Relaxed structures: ZnGeAs2

In ZnGeAs2, every Ge atom was replaced by Si or Pb. Each began in the structure of ZnGeAs2, and the atoms and the lattice relaxed within its symmetry.

ZnSiAs2 (I-42d), relaxed in r2SCAN:
{"group": "I-42d", "cell": {"a": 5.606, "c": 10.928}, "sites": [["As", "8d", 0.2372, 0.75, 0.625], ["Si", "4b", 0, 0, 0.5], ["Zn", "4a", 0, 0, 0]]}

ZnSiAs2 (I-42d), relaxed in PBEsol:
{"group": "I-42d", "cell": {"a": 5.587, "c": 10.915}, "sites": [["As", "8d", 0.2394, 0.75, 0.625], ["Si", "4b", 0, 0, 0.5], ["Zn", "4a", 0, 0, 0]]}

ZnPbAs2 (I-42d), relaxed in PBEsol:
{"group": "I-42d", "cell": {"a": 5.918, "c": 12.014}, "sites": [["As", "8d", 0.2107, 0.75, 0.125], ["Pb", "4b", 0, 0, 0.5], ["Zn", "4a", 0, 0, 0]]}

ZnPbAs2 (I-42d), relaxed in HSE06:
{"group": "I-42d", "cell": {"a": 5.965, "c": 12.059}, "sites": [["As", "8d", 0.2181, 0.75, 0.125], ["Pb", "4b", 0, 0, 0.5], ["Zn", "4a", 0, 0, 0]]}

ZnPbAs2 (I-42d), held on the lattice of ZnGeAs2, relaxed in r2SCAN:
{"group": "I-42d", "cell": {"a": 5.673, "c": 11.2}, "sites": [["As", "8d", 0.2096, 0.75, 0.125], ["Pb", "4b", 0, 0, 0.5], ["Zn", "4a", 0, 0, 0]]}

ZnPbAs2 (I-42d), held on the lattice of ZnGeAs2, relaxed in PBEsol:
{"group": "I-42d", "cell": {"a": 5.655, "c": 11.187}, "sites": [["As", "8d", 0.2079, 0.75, 0.125], ["Pb", "4b", 0, 0, 0.5], ["Zn", "4a", 0, 0, 0]]}

ZnPbAs2 (I-42d), held on the lattice of ZnGeAs2, relaxed in HSE06:
{"group": "I-42d", "cell": {"a": 5.7, "c": 11.216}, "sites": [["As", "8d", 0.2138, 0.75, 0.125], ["Pb", "4b", 0, 0, 0.5], ["Zn", "4a", 0, 0, 0]]}
